Relaxed structures: Ba2CaTaO6

One point defect at a time was put into Ba2CaTaO6: Ba vacancy; Ba interstitial. The perfect cell has 30 atoms. Its lattice was held, and the atoms relaxed.

A neutral Ba vacancy in Ba2CaTaO6 (C2/m), 30-atom cell, relaxed in r2SCAN:
29
Lattice="-3.4951 0 4.9254 6.9099 0 4.9263 5.2025 8.9987 0.0005" pbc="T T T"
Ba 1.714 3.008 1.221
O 4.249 7.274 1.218
O 4.275 4.533 1.354
Ta 3.451 6.035 2.47
O 2.522 4.53 3.487
O 2.45 7.314 3.517
O 2.831 1.426 3.662
Ba 5.175 3.018 3.696
O -0.271 3.15 3.697
O 4.932 5.848 3.697
O 8.033 7.573 3.663
O 5.071 0 3.753
Ca 1.654 2.915 4.891
Ca 6.856 6.084 4.892
Ca -3.413 0 4.973
O 5.957 1.725 6.144
O 3.577 3.172 6.143
O 8.779 5.827 6.144
Ba 3.422 5.991 6.147
Ba 3.454 0 6.155
O -1.558 0 6.254
O 5.982 4.466 6.28
O 0.988 1.401 6.436
O 6.191 7.597 6.436
Ta -0.033 0 7.368
Ta 5.158 2.964 7.396
O 4.158 1.685 8.443
O 4.229 4.469 8.413
Ba 6.882 5.981 8.621

A neutral Ba vacancy in Ba2CaTaO6 (C2/m), 30-atom cell, relaxed in PBEsol:
29
Lattice="-3.4707 0 4.9143 6.8432 0 4.9022 5.157 8.9095 -0.0061" pbc="T T T"
Ba 1.686 2.993 1.232
O 4.277 7.176 1.224
O 4.307 4.465 1.408
Ta 3.41 5.967 2.468
O 2.401 4.486 3.42
O 2.364 7.275 3.426
O 2.78 1.446 3.592
O 7.937 7.463 3.586
Ba 5.118 2.98 3.687
O 4.951 0 3.847
O -0.354 3.132 3.797
O 4.803 5.778 3.791
Ca 1.624 2.885 4.874
Ca 6.781 6.024 4.868
Ca -3.384 0 4.951
O 3.595 3.169 6.028
O 8.752 5.741 6.022
Ba 3.432 0 6.131
O 5.963 1.734 6.132
Ba 3.372 5.917 6.141
O -1.519 0 6.185
O 5.994 4.444 6.317
O 1.066 1.376 6.443
O 6.223 7.534 6.437
Ta -0.023 0 7.335
Ta 5.097 2.943 7.377
O 4.051 1.634 8.335
O 4.087 4.424 8.329
Ba 6.804 5.93 8.595

A neutral Ba interstitial in Ba2CaTaO6 (C2/m), 30-atom cell, relaxed in r2SCAN:
{"group": "C2/m", "cell": {"a": 10.405, "b": 17.997, "c": 6.039, "beta": 125.35}, "sites": [["Ba", "2b", 0, 0.5, 0], ["Ba", "4i", 0.1715, 0, 0.6617], ["Ba", "8j", 0.2415, 0.1672, 0.2372], ["Ca", "2a", 0, 0, 0], ["Ca", "4g", 0, 0.3282, 0], ["O", "4i", 0.2173, 0.5, 0.8359], ["O", "8j", 0.0172, 0.09, 0.2807], ["O", "8j", 0.0262, 0.2455, 0.2939], ["O", "8j", 0.0627, 0.4187, 0.3555], ["O", "8j", 0.2309, 0.1644, 0.7783], ["Ta", "2d", 0, 0.5, 0.5], ["Ta", "4h", 0, 0.1733, 0.5]]}

A neutral Ba interstitial in Ba2CaTaO6 (C2/m), 30-atom cell, relaxed in PBEsol:
{"group": "C2/m", "cell": {"a": 10.314, "b": 17.819, "c": 6.016, "beta": 125.3}, "sites": [["Ba", "2b", 0, 0.5, 0], ["Ba", "4i", 0.1714, 0, 0.6611], ["Ba", "8j", 0.2412, 0.1672, 0.2366], ["Ca", "2a", 0, 0, 0], ["Ca", "4g", 0, 0.3284, 0], ["O", "4i", 0.2174, 0.5, 0.8408], ["O", "8j", 0.0191, 0.0898, 0.2815], ["O", "8j", 0.0309, 0.2463, 0.2982], ["O", "8j", 0.0663, 0.4186, 0.3584], ["O", "8j", 0.2315, 0.1642, 0.7847], ["Ta", "2d", 0, 0.5, 0.5], ["Ta", "4h", 0, 0.1735, 0.5]]}
